Relaxed structures: Ca2CuO3

A uniaxial stress strained Ca2CuO3 along [001]. Positive strain is tensile. The atoms and the rest of the lattice relaxed, so that the only stress is the imposed one.

Ca2CuO3 (Immm), +0.5% uniaxial strain along [001], relaxed in r2SCAN:
{"group": "Immm", "cell": {"a": 3.245, "b": 3.777, "c": 12.159}, "sites": [["Ca", "4i", 0, 0, 0.3508], ["Cu", "2a", 0, 0, 0], ["O", "2d", 0, 0.5, 0], ["O", "4i", 0, 0, 0.16]]}

Ca2CuO3 (Immm), +0.5% uniaxial strain along [001], relaxed in PBEsol:
{"group": "Immm", "cell": {"a": 3.229, "b": 3.768, "c": 12.063}, "sites": [["Ca", "4i", 0, 0, 0.351], ["Cu", "2a", 0, 0, 0], ["O", "2d", 0, 0.5, 0], ["O", "4i", 0, 0, 0.1603]]}

Ca2CuO3 (Immm), +0.5% uniaxial strain along [001], relaxed in HSE06:
{"group": "Immm", "cell": {"a": 3.252, "b": 3.79, "c": 12.164}, "sites": [["Ca", "4i", 0, 0, 0.3506], ["Cu", "2a", 0, 0, 0], ["O", "2d", 0, 0.5, 0], ["O", "4i", 0, 0, 0.1597]]}

Ca2CuO3 (Immm), +1% uniaxial strain along [001], relaxed in r2SCAN:
{"group": "Immm", "cell": {"a": 3.242, "b": 3.769, "c": 12.219}, "sites": [["Ca", "4i", 0, 0, 0.3508], ["Cu", "2a", 0, 0, 0], ["O", "2d", 0, 0.5, 0], ["O", "4i", 0, 0, 0.1598]]}

Ca2CuO3 (Immm), +1% uniaxial strain along [001], relaxed in PBEsol:
{"group": "Immm", "cell": {"a": 3.226, "b": 3.761, "c": 12.124}, "sites": [["Ca", "4i", 0, 0, 0.3509], ["Cu", "2a", 0, 0, 0], ["O", "2d", 0, 0.5, 0], ["O", "4i", 0, 0, 0.1601]]}

Ca2CuO3 (Immm), +1% uniaxial strain along [001], relaxed in HSE06:
{"group": "Immm", "cell": {"a": 3.25, "b": 3.781, "c": 12.225}, "sites": [["Ca", "4i", 0, 0, 0.3506], ["Cu", "2a", 0, 0, 0], ["O", "2d", 0, 0.5, 0], ["O", "4i", 0, 0, 0.1596]]}

Ca2CuO3 (Immm), +1.5% uniaxial strain along [001], relaxed in r2SCAN:
{"group": "Immm", "cell": {"a": 3.239, "b": 3.761, "c": 12.28}, "sites": [["Ca", "4i", 0, 0, 0.3508], ["Cu", "2a", 0, 0, 0], ["O", "2d", 0, 0.5, 0], ["O", "4i", 0, 0, 0.1597]]}

Ca2CuO3 (Immm), +1.5% uniaxial strain along [001], relaxed in PBEsol:
{"group": "Immm", "cell": {"a": 3.224, "b": 3.753, "c": 12.184}, "sites": [["Ca", "4i", 0, 0, 0.3509], ["Cu", "2a", 0, 0, 0], ["O", "2d", 0, 0.5, 0], ["O", "4i", 0, 0, 0.16]]}

Ca2CuO3 (Immm), +1.5% uniaxial strain along [001], relaxed in HSE06:
{"group": "Immm", "cell": {"a": 3.247, "b": 3.773, "c": 12.285}, "sites": [["Ca", "4i", 0, 0, 0.3506], ["Cu", "2a", 0, 0, 0], ["O", "2d", 0, 0.5, 0], ["O", "4i", 0, 0, 0.1595]]}

Ca2CuO3 (Immm), +1.5% uniaxial strain along [001], other dimensions held, relaxed in r2SCAN:
{"group": "Immm", "cell": {"a": 3.248, "b": 3.785, "c": 12.28}, "sites": [["Ca", "4i", 0, 0, 0.3509], ["Cu", "2a", 0, 0, 0], ["O", "2d", 0, 0.5, 0], ["O", "4i", 0, 0, 0.1595]]}

Ca2CuO3 (Immm), +1.5% uniaxial strain along [001], other dimensions held, relaxed in PBEsol:
{"group": "Immm", "cell": {"a": 3.232, "b": 3.776, "c": 12.184}, "sites": [["Ca", "4i", 0, 0, 0.351], ["Cu", "2a", 0, 0, 0], ["O", "2d", 0, 0.5, 0], ["O", "4i", 0, 0, 0.1598]]}

Ca2CuO3 (Immm), +1.5% uniaxial strain along [001], other dimensions held, relaxed in HSE06:
{"group": "Immm", "cell": {"a": 3.255, "b": 3.798, "c": 12.285}, "sites": [["Ca", "4i", 0, 0, 0.3507], ["Cu", "2a", 0, 0, 0], ["O", "2d", 0, 0.5, 0], ["O", "4i", 0, 0, 0.1593]]}
